Computed properties of Ca2NiLi3Ga4 (P-4m2)

This crystal was built from Ca2NiAu3Ga4 (P-4m2) by replacing Au by Li.

Method
r2SCAN: meta-GGA DFT (our DFT code), gave the structure
HSE06: hybrid DFT (our DFT code), at the r2SCAN geometry
PBEsol: plane-wave DFT (our DFT code), relaxed for itself
MACE-MPA-0: machine-learned potential, relaxed for itself

Computing times, on virtual CPUs of a shared AMD EPYC server
Method | k-points | One run
r2SCAN (our DFT code) | 8×8×3 | 65 s on 1 CPU
r2SCAN (GPAW) | 8×8×3 | not given
PBEsol (our DFT code) | 8×8×3 | 39 s on 1 CPU
r2SCAN+rVV10 (our DFT code) | 8×8×3 | 32 s on 1 CPU
HSE06 (our DFT code) | 8×8×3 | 81 s on 6 CPUs
MACE-MPA-0 | n/a | under 1 s on 1 CPU
PBEsol+DMFT (w2dynamics) | 8×8×4 | not given
One run is the wall time to compute the 10-atom cell from scratch, at fixed geometry with those k-points, plus any analysis of its bands, orbitals and charges, which differs between methods. DMFT's k-points and times are for primitive cells, which can have fewer atoms, and one run covers its bands and all the iterations of its loop.

The properties listed below are for a state with no moment on Ni. HSE06 tends to make a metal's bands too wide and its moments too large, so a GGA is often nearer to measurement. The density of states is a broadened average over interpolated bands, and can be 20% or more from the value at the Fermi level itself.

Structure
data_Ca2NiLi3Ga4
_symmetry_space_group_name_H-M 'P-4m2'
_symmetry_Int_Tables_number 115
_cell_length_a 4.234
_cell_length_b 4.234
_cell_length_c 10.449
_cell_angle_alpha 90
_cell_angle_beta 90
_cell_angle_gamma 90
loop_
_atom_site_label
_atom_site_fract_x
_atom_site_fract_y
_atom_site_fract_z
Ca1 0 0.5 0.241
Ni1 0 0 0
Ga1 0.5 0.5 0.5
Ga2 0 0 0.5
Ga3 0.5 0 0.1053
Li1 0.5 0.5 0
Li2 0.5 0 0.3528

Properties
Property | r2SCAN | HSE06 | PBEsol | MACE-MPA-0
Formation energy (eV/atom) | −0.296 | n/a | −0.283 | −0.300
Volume per atom (Å³) | 18.73 | n/a | 18.33 | 19.32
Bulk modulus (GPa) | n/a | n/a | n/a | 37
Density of states at E_F (states/eV per atom) | 0.52 | 0.40 | 0.56 | n/a
Highest phonon at Γ (cm⁻¹) | n/a | n/a | 471 | 434

It has no band gap in r2SCAN. It has none in HSE06 either. Dynamical mean-field theory (PBEsol+DMFT in w2dynamics; U = 8.5 eV and J = 0.93 eV on Ni d) describes the paramagnet at 600 K. Such results depend on U and J. The paramagnet is a Fermi liquid. It has a mass enhancement of 1.1 and no large unscreened d moment.

Stability
At 0 K, PBEsol finds no imaginary vibration at the zone centre, though MACE-MPA-0 finds it unstable, with imaginary vibration in a supercell of 40 atoms (down to 38i cm⁻¹).